Fe7Co2Al3 (Cm)

This crystal was built from Fe3Al (Fm-3m) by replacing 22.2% of the Fe by Co in an ordered pattern, then rearranging the Co and Fe atoms into a pattern of space group Cm.

The geometry is from PBEsol (our DFT code, 420 eV cutoff) under symmetry constraints. Single-point runs followed with the hybrid HSE06 (our DFT code). Values from the machine-learned potential PET-OMat-S follow a separate relaxation.

Computing times, on virtual CPUs of a shared AMD EPYC server
Method | k-points | One run
PBEsol (our DFT code) | 8×8×8 | 4.1 min on 2 CPUs
r2SCAN (VASP) | 8×8×8 | not given
HSE06 (our DFT code) | 8×8×8 | 8.8 min on 16 CPUs
PET-OMat-S | n/a | under 1 s on 1 CPU
PBEsol+DMFT (w2dynamics) | 10×6×10 | not given
One run is the wall time to compute the 12-atom cell from scratch, at fixed geometry with those k-points, plus any analysis of its bands, orbitals and charges, which differs between methods. DMFT's k-points and times are for primitive cells, which can have fewer atoms, and one run covers its bands and all the iterations of its loop.

HSE06 tends to make a metal's bands too wide and its moments too large, so a GGA is often nearer to measurement. The density of states is a broadened average over interpolated bands, and can be 20% or more from the value at the Fermi level itself. Bulk Fe7Co2Al3 (Cm order) was computed with parallel spins. At its relaxed geometry under PBEsol, one antiparallel start ends about 55 meV per magnetic atom higher, and no other order was tried.

Monoclinic, Cm (No. 8), with a = 13.239 Å, b = 3.989 Å, c = 5.653 Å, β = 115.2°
Al 2a (0.0002, 0, 0.496), 2a (0.6664, 0, 0.172), 2a (0.3276, 0, 0.826)
Co 2a (0.9960, 0, 0.993), 2a (0.1646, 0, 0.413)
Fe 2a (0.6643, 0, 0.666), 2a (0.3324, 0, 0.331), 2a (0.4984, 0, 0.751), 2a (0.8314, 0, 0.081), 2a (0.4965, 0, 0.243), 2a (0.1635, 0, 0.917), 2a (0.8342, 0, 0.585)

At 0 K, PET-OMat-S finds no imaginary vibration in a supercell of 48 atoms. In PBEsol another ordering, of space group C2/m, lies 43 meV/atom lower.

Property | PBEsol | HSE06 | PET-OMat-S
Formation energy (eV/atom) | −0.205 | n/a | −0.198
Spin moment per atom (μB) | 1.35 | 1.84 | n/a
Volume per atom (Å³) | 11.25 | n/a | 11.70
Bulk modulus (GPa) | n/a | n/a | 144
Density of states within 0.4 eV of E_F (states/eV per atom) | 0.90 | 0.32 | n/a

It has no band gap in PBEsol, and the states at the Fermi level are mainly Fe d. It has none in HSE06 either. Dynamical mean-field theory (PBEsol+DMFT in w2dynamics; U = 7.3 eV and J = 0.88 eV on Co d; U = 6.6 eV and J = 0.82 eV on Fe d) describes the paramagnet at 600 K. Such results depend on U and J. The paramagnet is a metal whose carriers scatter off the localised d electrons of Fe, so no mass enhancement is given. It has unscreened d moments of up to 2.2 μB.